Relaxed structures: TiCl4

In TiCl4, a fraction x of the Cl atoms was replaced by Br. Every composition used one cell of 10 atoms with 8 of these sites, and the atoms and the lattice relaxed.

TiCl4 (C2/c), relaxed in r2SCAN+D3(BJ) (VASP):
{"group": "C2/c", "cell": {"a": 11.541, "b": 7.099, "c": 5.94, "beta": 90.43}, "sites": [["Cl", "8f", 0.114, 0.3906, 0.4286], ["Cl", "8f", 0.1235, 0.1387, 0.8969], ["Ti", "4e", 0, 0.3372, 0.75]]}

TiCl4 (C2/c), relaxed in PBE+D3(BJ) (VASP):
{"group": "C2/c", "cell": {"a": 11.607, "b": 7.154, "c": 5.931, "beta": 90.43}, "sites": [["Cl", "8f", 0.1137, 0.3914, 0.4287], ["Cl", "8f", 0.1233, 0.1398, 0.898], ["Ti", "4e", 0, 0.3366, 0.75]]}

TiCl4 (C2/c), relaxed in LDA (CP2K):
{"group": "C2/c", "cell": {"a": 11.123, "b": 6.869, "c": 5.786, "beta": 90.42}, "sites": [["Cl", "8f", 0.1172, 0.3876, 0.4244], ["Cl", "8f", 0.127, 0.1326, 0.9013], ["Ti", "4e", 0, 0.3344, 0.75]]}

TiBrCl3 (P1), relaxed in r2SCAN+D3(BJ) (VASP):
10
Lattice="5.8994 -3.615 -0.0511 5.8986 3.6142 0.0078 -0.1074 0.0485 6.0387" pbc="T T T"
Cl 4.618 -0.769 0.381
Cl 4.41 2.558 0.634
Ti 5.857 1.183 1.524
Cl 7.232 2.633 2.41
Cl 7.159 -0.748 2.579
Cl 4.501 0.771 3.415
Br 4.34 -2.657 3.568
Ti 5.833 -1.129 4.506
Cl 7.264 -2.53 5.382
Br 7.239 0.925 5.578

TiBrCl3 (P1), relaxed in PBE+D3(BJ) (VASP):
10
Lattice="5.9226 -3.6362 -0.0524 5.9157 3.6254 0.0085 -0.1082 0.0506 6.0259" pbc="T T T"
Cl 4.636 -0.776 0.381
Cl 4.424 2.563 0.623
Ti 5.874 1.19 1.522
Cl 7.253 2.639 2.413
Cl 7.183 -0.753 2.571
Cl 4.516 0.769 3.409
Br 4.354 -2.668 3.551
Ti 5.856 -1.144 4.497
Cl 7.29 -2.543 5.379
Br 7.265 0.923 5.564

TiBrCl3 (P1), relaxed in LDA (CP2K):
10
Lattice="5.6914 -3.4992 -0.0591 5.6909 3.4987 0.0107 -0.1068 0.0574 5.8925" pbc="T T T"
Cl 4.42 -0.764 0.388
Cl 4.209 2.519 0.601
Ti 5.644 1.166 1.488
Cl 7.009 2.593 2.374
Cl 6.937 -0.74 2.486
Cl 4.301 0.765 3.348
Br 9.852 0.886 3.461
Ti 5.633 -1.102 4.398
Cl 7.055 -2.474 5.275
Br 7.009 0.934 5.411

TiBr2Cl2 (C2), relaxed in r2SCAN+D3(BJ) (VASP):
{"group": "C2", "cell": {"a": 11.999, "b": 7.379, "c": 6.109, "beta": 92.09}, "sites": [["Br", "4c", 0.123, 0.6141, 0.6825], ["Br", "4c", 0.1273, 0.1341, 0.6578], ["Cl", "4c", 0.1056, 0.3968, 0.1869], ["Cl", "4c", 0.1174, 0.854, 0.1544], ["Ti", "2a", 0, 0.6618, 0], ["Ti", "2b", 0, 0.3402, 0.5]]}

TiBr2Cl2 (C2), relaxed in PBE+D3(BJ) (VASP):
{"group": "C2", "cell": {"a": 12.014, "b": 7.392, "c": 6.095, "beta": 92.08}, "sites": [["Br", "4c", 0.1233, 0.6142, 0.6818], ["Br", "4c", 0.1277, 0.1339, 0.6594], ["Cl", "4c", 0.1057, 0.3966, 0.1864], ["Cl", "4c", 0.1176, 0.8544, 0.1556], ["Ti", "2a", 0, 0.6627, 0], ["Ti", "2b", 0, 0.3391, 0.5]]}

TiBr2Cl2 (C2), relaxed in LDA (CP2K):
{"group": "C2", "cell": {"a": 11.588, "b": 7.161, "c": 5.961, "beta": 92.22}, "sites": [["Br", "4c", 0.1261, 0.6166, 0.6789], ["Br", "4c", 0.1303, 0.1289, 0.6639], ["Cl", "4c", 0.1082, 0.3941, 0.1835], ["Cl", "4c", 0.1202, 0.8592, 0.159], ["Ti", "2a", 0, 0.6642, 0], ["Ti", "2b", 0, 0.3381, 0.5]]}

TiBr3Cl (C2), relaxed in r2SCAN+D3(BJ) (VASP):
{"group": "C2", "cell": {"a": 12.227, "b": 7.495, "c": 6.166, "beta": 90.35}, "sites": [["Br", "4c", 0.1196, 0.6098, 0.6748], ["Br", "4c", 0.1244, 0.859, 0.1501], ["Br", "4c", 0.1249, 0.1372, 0.6484], ["Cl", "4c", 0.1035, 0.3956, 0.1822], ["Ti", "2a", 0, 0.6555, 0], ["Ti", "2b", 0, 0.3412, 0.5]]}

TiBr3Cl (C2), relaxed in PBE+D3(BJ) (VASP):
{"group": "C2", "cell": {"a": 12.213, "b": 7.494, "c": 6.146, "beta": 90.43}, "sites": [["Br", "4c", 0.1202, 0.6102, 0.674], ["Br", "4c", 0.1249, 0.86, 0.1521], ["Br", "4c", 0.1254, 0.1364, 0.6508], ["Cl", "4c", 0.104, 0.3952, 0.1817], ["Ti", "2a", 0, 0.6562, 0], ["Ti", "2b", 0, 0.3402, 0.5]]}

TiBr3Cl (C2), relaxed in LDA (CP2K):
{"group": "C2", "cell": {"a": 11.826, "b": 7.273, "c": 6.019, "beta": 90.46}, "sites": [["Br", "4c", 0.1224, 0.6121, 0.671], ["Br", "4c", 0.1273, 0.8645, 0.1547], ["Br", "4c", 0.1277, 0.1318, 0.6535], ["Cl", "4c", 0.1059, 0.3935, 0.1785], ["Ti", "2a", 0, 0.657, 0], ["Ti", "2b", 0, 0.3392, 0.5]]}

TiBr4 (C2/c), relaxed in LDA (CP2K):
{"group": "C2/c", "cell": {"a": 11.868, "b": 7.318, "c": 6.185, "beta": 90.48}, "sites": [["Br", "8f", 0.1177, 0.3866, 0.4231], ["Br", "8f", 0.1273, 0.1317, 0.9016], ["Ti", "4e", 0, 0.3367, 0.75]]}
